Relaxed structures: AlGaN2

One point defect at a time was put into AlGaN2: Ga vacancy; Ga-on-Al antisite; Cu interstitial. The perfect cell has 36 atoms. Its lattice was held, and the atoms relaxed.

A neutral Ga-on-Al antisite in AlGaN2 (P3m1), 36-atom cell, relaxed in PBE (VASP):
{"group": "R3m", "cell": {"a": 9.515, "c": 15.428}, "sites": [["Al", "3a", 0, 0, 0.2231], ["Al", "3a", 0, 0, 0.89], ["Al", "18c", 0, 0.334, 0.5564], ["Ga", "3a", 0, 0, 0.5559], ["Ga", "9b", 0.11, 0.555, 0.0551], ["Ga", "9b", 0.1107, 0.5553, 0.3898], ["Ga", "9b", 0.111, 0.5555, 0.7225], ["N", "3a", 0, 0, 0.0994], ["N", "3a", 0, 0, 0.4288], ["N", "3a", 0, 0, 0.7662], ["N", "9b", 0.1053, 0.5527, 0.2619], ["N", "9b", 0.1108, 0.5554, 0.9267], ["N", "9b", 0.1111, 0.2222, 0.9273], ["N", "18c", 0.0003, 0.3336, 0.0997]]}

A neutral Cu interstitial in AlGaN2 (P3m1), 36-atom cell, relaxed in PBE (VASP):
{"group": "R3m", "cell": {"a": 9.515, "c": 15.428}, "sites": [["Al", "9b", 0.0979, 0.5489, 0.1064], ["Al", "9b", 0.1086, 0.5543, 0.4498], ["Al", "9b", 0.1094, 0.2189, 0.1118], ["Cu", "3a", 0, 0, 0.5238], ["Ga", "9b", 0.2211, 0.1106, 0.617], ["Ga", "9b", 0.2214, 0.4428, 0.9453], ["Ga", "9b", 0.222, 0.111, 0.9465], ["N", "9b", 0.104, 0.552, 0.3282], ["N", "9b", 0.1103, 0.5551, 0.9858], ["N", "9b", 0.1105, 0.2211, 0.9883], ["N", "9b", 0.2196, 0.4391, 0.1425], ["N", "9b", 0.22, 0.11, 0.8182], ["N", "9b", 0.2203, 0.1102, 0.1513]]}
